Relaxed structures: CoAg4Cu3

In CoAg4Cu3, every Cu atom was replaced by Al or Ni. Each began in the structure of CoAg4Cu3, and the atoms and the lattice relaxed within its symmetry.

CoAg4Al3 (Pm), held on the lattice of CoAg4Cu3, spin-polarized, relaxed in PBEsol:
{"group": "Pm", "cell": {"a": 5.554, "b": 2.719, "c": 7.419, "beta": 90.71}, "sites": [["Ag", "1a", 0.99, 0, 0.9871], ["Ag", "1b", 0.2553, 0.5, 0.73], ["Ag", "1b", 0.2583, 0.5, 0.2742], ["Ag", "1b", 0.7424, 0.5, 0.2491], ["Al", "1a", 0.4769, 0, 0.0055], ["Al", "1a", 0.992, 0, 0.4957], ["Al", "1b", 0.733, 0.5, 0.7416], ["Co", "1a", 0.5521, 0, 0.5168]]}
